Relaxed structures: ZrMoSe4

A uniaxial stress strained a sheet of ZrMoSe4 in its plane, at right angles to a shortest lattice vector. Positive strain is tensile. The atoms and the rest of the lattice relaxed, so that the only stress is the imposed one.

A sheet of ZrMoSe4, relaxed in PBEsol (VASP):
6
Lattice="6.0071 0 0 0 3.4279 0 0 0 16.4713" pbc="T T F"
Se 5.078 1.714 6.496
Se 1.906 0 6.608
Zr 4.085 0 8.234
Mo 0.97 1.714 8.234
Se 1.906 0 9.86
Se 5.078 1.714 9.972

A sheet of ZrMoSe4, +2% uniaxial strain in its plane, at right angles to a shortest lattice vector, relaxed in PBEsol (VASP):
6
Lattice="6.1274 0 0 0 3.4129 0 0 0 16.4713" pbc="T T F"
Se 5.193 1.706 6.525
Se 1.941 0 6.603
Zr 4.124 0 8.234
Mo 1.012 1.706 8.234
Se 1.941 0 9.865
Se 5.193 1.706 9.943

A sheet of ZrMoSe4, +2% uniaxial strain in its plane, at right angles to a shortest lattice vector, other dimensions held, relaxed in PBEsol (VASP):
6
Lattice="6.1274 0 0 0 3.4287 0 0 0 16.4713" pbc="T T F"
Se 5.194 1.714 6.528
Se 1.939 0 6.605
Zr 4.125 0 8.234
Mo 1.014 1.714 8.234
Se 1.939 0 9.863
Se 5.194 1.714 9.94
